Relaxed structures: MgCd3Zn4O8

The amount of Cu in MgCd3Zn4O8 was varied, by putting it in place of one Zn atom (site 1 of 3) in cells of 32 and 16 atoms. In each cell the atoms and the lattice relaxed.

Cu substituting for Zn (site 1 of 3) in MgCd3Zn4O8 (Cm), 12.5% Cu, spin-polarized, relaxed in PBEsol:
32
Lattice="0.059 -6.6845 0.0382 5.9022 3.2907 -0.0674 -0.0886 -0.0605 10.6385" pbc="T T T"
O 3.737 -0.066 1.894
O 3.959 -3.398 1.974
O 1.089 -5.134 2.216
O 1.052 -1.581 2.178
Mg 5.889 -3.415 2.626
Zn 2.967 -1.761 2.606
Cd 5.808 -0.071 2.585
Zn 2.955 1.631 2.587
O 5.78 -3.416 4.586
O 3.114 -1.759 4.587
O 3.091 1.627 4.57
O 5.768 -0.047 4.796
Cd 1.1 -5.047 5.316
Zn 3.98 -3.394 5.307
Cd 1.085 -1.619 5.342
Zn 3.884 -0.054 5.251
O 3.67 -0.084 7.206
O 3.967 -3.419 7.308
O 1.055 -5.11 7.522
O 1.022 -1.54 7.561
Cu 2.893 -1.852 7.895
Cd 5.743 -0.065 7.869
Zn 2.918 1.615 7.91
Mg 5.86 -3.374 7.982
O 5.71 -3.435 9.93
O 3.008 -1.859 9.88
O 3.027 1.547 9.89
O 5.668 -0.13 10.07
Zn 3.901 -3.465 10.618
Cd 0.972 -1.692 10.611
Zn 3.796 -0.153 10.551
Cd 1.044 -5.072 10.652

Cu substituting for Zn (site 1 of 3) in MgCd3Zn4O8 (Cm), 25% Cu, spin-polarized, relaxed in PBEsol:
16
Lattice="-0.0688 -0.0665 5.2995 0.1263 -6.6547 0.0842 5.8833 3.217 -0.1174" pbc="T T T"
Cd 1.123 -1.578 0.021
O 3.705 -0.129 1.84
O 4.054 -3.432 1.991
O 1.146 -5.061 2.242
O 1.067 -1.525 2.244
Cu 2.923 -1.914 2.533
Cd 5.77 -0.114 2.527
Zn 2.948 1.566 2.549
Mg 5.949 -3.407 2.652
O 3.059 -1.911 4.531
O 3.058 1.5 4.527
O 5.807 -3.471 4.603
O 5.721 -0.158 4.734
Zn 3.837 -0.195 5.178
Cd 1.15 -5.01 5.337
Zn 3.999 -3.476 5.29
